Relaxed structures: Zr4AlPb

In Zr4AlPb, every Pb atom was replaced by Ge, Cd, In or Sn. Each began in the structure of Zr4AlPb, and the atoms and the lattice relaxed within its symmetry.

Zr4AlGe (P-6m2), held on the lattice of Zr4AlPb, relaxed in PBEsol (VASP):
{"group": "P-6m2", "cell": {"a": 4.983, "c": 5.889}, "sites": [["Al", "1a", 0, 0, 0], ["Ge", "1f", "2/3", "1/3", 0.5], ["Zr", "1b", 0, 0, 0.5], ["Zr", "1e", "2/3", "1/3", 0], ["Zr", "2h", "1/3", "2/3", 0.2504]]}
